Relaxed structures: CrOsO6

Biaxial strain was applied to CrOsO6 in the (001) plane. Positive strain is tensile. The atoms and the rest of the lattice relaxed, so that the only stress is the imposed one.

CrOsO6 (P4/mbm), -1% biaxial strain in the (001) plane, relaxed in r2SCAN (VASP):
{"group": "P4/mbm", "cell": {"a": 5.04, "c": 7.344}, "sites": [["Cr", "2b", 0, 0, 0.5], ["O", "4e", 0, 0, 0.2475], ["O", "4g", 0.1749, 0.6749, 0], ["O", "4h", 0.2052, 0.7052, 0.5], ["Os", "2a", 0, 0, 0]]}

CrOsO6 (P4/mbm), -1% biaxial strain in the (001) plane, relaxed in PBEsol (VASP):
{"group": "P4/mbm", "cell": {"a": 5.044, "c": 7.322}, "sites": [["Cr", "2b", 0, 0, 0.5], ["O", "4e", 0, 0, 0.2497], ["O", "4g", 0.1755, 0.6755, 0], ["O", "4h", 0.2129, 0.7129, 0.5], ["Os", "2a", 0, 0, 0]]}

CrOsO6 (P4/mbm), -0.5% biaxial strain in the (001) plane, relaxed in r2SCAN (VASP):
{"group": "P4/mbm", "cell": {"a": 5.065, "c": 7.34}, "sites": [["Cr", "2b", 0, 0, 0.5], ["O", "4e", 0, 0, 0.2476], ["O", "4g", 0.1779, 0.6779, 0], ["O", "4h", 0.2103, 0.7103, 0.5], ["Os", "2a", 0, 0, 0]]}

CrOsO6 (P4/mbm), -0.5% biaxial strain in the (001) plane, relaxed in PBEsol (VASP):
{"group": "P4/mbm", "cell": {"a": 5.07, "c": 7.318}, "sites": [["Cr", "2b", 0, 0, 0.5], ["O", "4e", 0, 0, 0.2497], ["O", "4g", 0.1789, 0.6789, 0], ["O", "4h", 0.2198, 0.7198, 0.5], ["Os", "2a", 0, 0, 0]]}

CrOsO6 (P4/mbm), +0.5% biaxial strain in the (001) plane, relaxed in r2SCAN (VASP):
{"group": "P4/mbm", "cell": {"a": 5.116, "c": 7.333}, "sites": [["Cr", "2b", 0, 0, 0.5], ["O", "4e", 0, 0, 0.2476], ["O", "4g", 0.1847, 0.6847, 0], ["O", "4h", 0.2222, 0.7222, 0.5], ["Os", "2a", 0, 0, 0]]}

CrOsO6 (P4/mbm), +0.5% biaxial strain in the (001) plane, relaxed in PBEsol (VASP):
{"group": "P4/mbm", "cell": {"a": 5.121, "c": 7.312}, "sites": [["Cr", "2b", 0, 0, 0.5], ["O", "4e", 0, 0, 0.2499], ["O", "4g", 0.1866, 0.6866, 0], ["O", "4h", 0.235, 0.735, 0.5], ["Os", "2a", 0, 0, 0]]}

CrOsO6 (P4/mbm), +1% biaxial strain in the (001) plane, relaxed in r2SCAN (VASP) (doubtful):
{"group": "P4/mbm", "cell": {"a": 5.142, "c": 7.33}, "sites": [["Cr", "2b", 0, 0, 0.5], ["O", "4e", 0, 0, 0.2477], ["O", "4g", 0.189, 0.689, 0], ["O", "4h", 0.2296, 0.7296, 0.5], ["Os", "2a", 0, 0, 0]]}

CrOsO6 (P4/mbm), +1% biaxial strain in the (001) plane, relaxed in PBEsol (VASP):
{"group": "P4/mbm", "cell": {"a": 5.146, "c": 7.308}, "sites": [["Cr", "2b", 0, 0, 0.5], ["O", "4e", 0, 0, 0.2502], ["O", "4g", 0.1922, 0.6922, 0], ["O", "4h", 0.2409, 0.7409, 0.5], ["Os", "2a", 0, 0, 0]]}

CrOsO6 (P4/mbm), +1% biaxial strain in the (001) plane, other dimensions held, relaxed in r2SCAN (VASP):
{"group": "P4/mbm", "cell": {"a": 5.142, "c": 7.337}, "sites": [["Cr", "2b", 0, 0, 0.5], ["O", "4e", 0, 0, 0.2476], ["O", "4g", 0.1892, 0.6892, 0], ["O", "4h", 0.2302, 0.7302, 0.5], ["Os", "2a", 0, 0, 0]]}

CrOsO6 (P4/mbm), +1% biaxial strain in the (001) plane, other dimensions held, relaxed in PBEsol (VASP):
{"group": "P4/mbm", "cell": {"a": 5.146, "c": 7.316}, "sites": [["Cr", "2b", 0, 0, 0.5], ["O", "4e", 0, 0, 0.2501], ["O", "4g", 0.1925, 0.6925, 0], ["O", "4h", 0.2427, 0.7427, 0.5], ["Os", "2a", 0, 0, 0]]}
